Computed properties of SnPbInI7 (Cm)

SnPbInI7 was derived from Pb2AuI7 (P-1) by replacing 50% of the Pb by Sn in an ordered pattern, then replacing Au by In.

r2SCAN: meta-GGA DFT (our DFT code), gave the structure
HSE06: hybrid DFT (our DFT code), at the r2SCAN geometry
PBEsol: plane-wave DFT (our DFT code), relaxed for itself

Computing times, on virtual CPUs of a shared AMD EPYC server
Method | k-points | One run
r2SCAN (our DFT code) | 6×4×2 | 2.8 min on 1 CPU
PBEsol (our DFT code) | 6×4×2 | 1.7 min on 1 CPU
TPSS (VASP) | 6×4×2 | not given
TASK (VASP) | 6×4×2 | not given
HSE06 (our DFT code) | 3×2×1 | 66 s on 1 CPU
HSEsol (VASP) | 3×2×1 | not given
One run is the wall time to compute the 10-atom cell from scratch, at fixed geometry with those k-points, plus any analysis of its bands, orbitals and charges, which differs between methods.

Spin-orbit coupling is left out of the properties listed below, though the crystal holds I and Pb. The formation energy's elemental references include the I2 molecule.

The crystal is monoclinic (Cm). Its primitive cell in JSON:
{"lattice_angstrom": [[4.3608, 0.0349, -0.2628], [2.1395, 7.4097, 0.1707], [0.7331, 3.2892, 12.6027]], "species": ["I", "I", "I", "I", "I", "I", "I", "In", "Sn", "Pb"], "fractional": [[0.0159, 0.9682, 0.5057], [0.0451, 0.9097, 0.8094], [0.9481, 0.1038, 0.2021], [0.351, 0.2979, 0.9252], [0.6358, 0.7284, 0.0959], [0.2675, 0.465, 0.3681], [0.7529, 0.4942, 0.6315], [0.9915, 0.017, 0.9988], [0.391, 0.218, 0.6079], [0.6011, 0.7977, 0.3553]]}

Property | r2SCAN | HSE06 | PBEsol
Band gap (eV) | 1.71 | 2.11 | 1.36
Formation energy (eV/atom) | −0.781 | n/a | −0.738
Volume per atom (Å³) | 40.34 | n/a | 37.59
Bulk modulus (GPa) | n/a | n/a | 13
Mean electronic permittivity | 6.18 | n/a | 7.75

In r2SCAN the gap is indirect; the valence edge is mainly I p; the conduction edge is mainly I p and In s.

At 0 K, r2SCAN finds a vibration that is very soft or unstable.